Computed properties of Eu2Au4AgSn3 (P-4m2)

This crystal was derived from Sr2Au4AgSn3 (P-4m2) by replacing Sr by Eu.

How was it computed?
We optimised the atoms and lattice with plane-wave PBEsol in our DFT code, keeping the symmetry. For comparison we relaxed it with the hybrid HSE06 (our DFT code).

Computing times, on virtual CPUs of a shared AMD EPYC server
Method | k-points | One run
PBEsol (our DFT code) | 7×7×3 | 2.4 min on 1 CPU
r2SCAN (VASP) | 7×7×3 | not given
HSE06 (our DFT code) | 7×7×3 | 2 min on 16 CPUs
One run is the wall time to compute the 10-atom cell from scratch, at fixed geometry with those k-points, plus any analysis of its bands, orbitals and charges, which differs between methods.

A machine-learned potential finds that this structure, once disturbed, distorts and gains at least 6 meV per atom. PBEsol: Without U the 4f levels lie too near the Fermi level. HSE06: An open 4f shell can settle in one of several states, which need not be the lowest. HSE06 tends to make a metal's bands too wide and its moments too large, so a GGA is often nearer to measurement. The density of states is a broadened average over interpolated bands, and can be 20% or more from the value at the Fermi level itself. Bulk Eu2Au4AgSn3 was computed with parallel spins. At its relaxed geometry under PBEsol, the lower of two antiparallel starts ends within 15 meV per magnetic atom, so the true order is left open.

Where are the atoms?
The crystal is tetragonal (P-4m2). Its primitive cell in fractional coordinates:
a, b, c = 4.602, 4.602, 11 Å; α, β, γ = 90°, 90°, 90°
Eu 0 0.5 0.2521
Eu 0.5 0 0.7479
Ag 0 0 0
Sn 0.5 0.5 0
Sn 0 0.5 0.6322
Sn 0.5 0 0.3678
Au 0.5 0.5 0.5
Au 0 0 0.5
Au 0 0.5 0.8687
Au 0.5 0 0.1313

What is known of its stability?
At 0 K, the machine-learned potential PET-OMat-S finds it unstable, with imaginary vibration at the zone centre (down to 33i cm⁻¹).

What does the calculation predict?
Formation energy (eV/atom): PBEsol gives −0.537, HSE06 gives −0.529
Spin moment per atom (μB): PBEsol gives 1.39, HSE06 gives 1.41
Volume per atom (Å³): PBEsol gives 23.29, HSE06 gives 24.46
Density of states at E_F (states/eV per atom): PBEsol gives 1.14, HSE06 gives 0.31

It has no band gap in PBEsol, and the states at the Fermi level are mainly Eu f. It has none in HSE06 either. In VASP, PBEsol gives a density of states at E_F of 1.29 states/eV per atom. r2SCAN-L in the program VASP has no result, as it failed a test of convergence.